IrPtCuAl3 (Cmmm)

IrPtCuAl3 was built from Ru2CuAl3 (Cmmm) by making a 2 + 2 superlattice of Ru and Pt (001) planes, then replacing Ru by Ir.

Method
r2SCAN: meta-GGA DFT (VASP), gave the structure
PBEsol: plane-wave DFT (VASP), relaxed for itself
PET-OMat-S: machine-learned potential, relaxed for itself

Computing times, on virtual CPUs of a shared Intel Xeon server
Method | k-points | One run
r2SCAN (VASP) | 8×8×3 | not given
r2SCAN (GPAW) | 8×8×3 | 16 min on 8 CPUs
PBEsol (VASP) | 8×8×3 | not given
PET-OMat-S | n/a | under 1 s on 1 CPU
One run is the wall time to compute the 24-atom cell from scratch, at fixed geometry with those k-points, plus any analysis of its bands, orbitals and charges, which differs between methods.

The density of states is a broadened average over interpolated bands, and can be 20% or more from the value at the Fermi level itself.

Structure
The crystal is orthorhombic, Cmmm (No. 65), with a = 4.186 Å, b = 12.595 Å, c = 12.430 Å. Its sites are Al 2c (0, 1/2, 1/2), 4l (0, 1/2, 0.2457), 2b (0, 1/2, 0), 4j (0, 0.1667, 1/2), 8n (0, 0.1652, 0.2434), 4i (0, 0.1659, 0); Cu 4k (0, 0, 0.3776), 4k (0, 0, 0.1272); Pt 8n (0, 0.3352, 0.3672); Ir 8n (0, 0.3357, 0.1204).

Stability
At 0 K, PET-OMat-S finds no imaginary vibration in a supercell of 48 atoms.

Properties
Formation energy (eV/atom): r2SCAN gives −0.771, PBEsol gives −0.707, PET-OMat-S gives −0.699
Volume per atom (Å³): r2SCAN gives 13.65, PBEsol gives 13.61, PET-OMat-S gives 13.99
Bulk modulus (GPa): PET-OMat-S gives 167
Density of states within 0.4 eV of E_F (states/eV per atom): r2SCAN gives 0.28, PBEsol gives 0.30

It has no band gap in r2SCAN.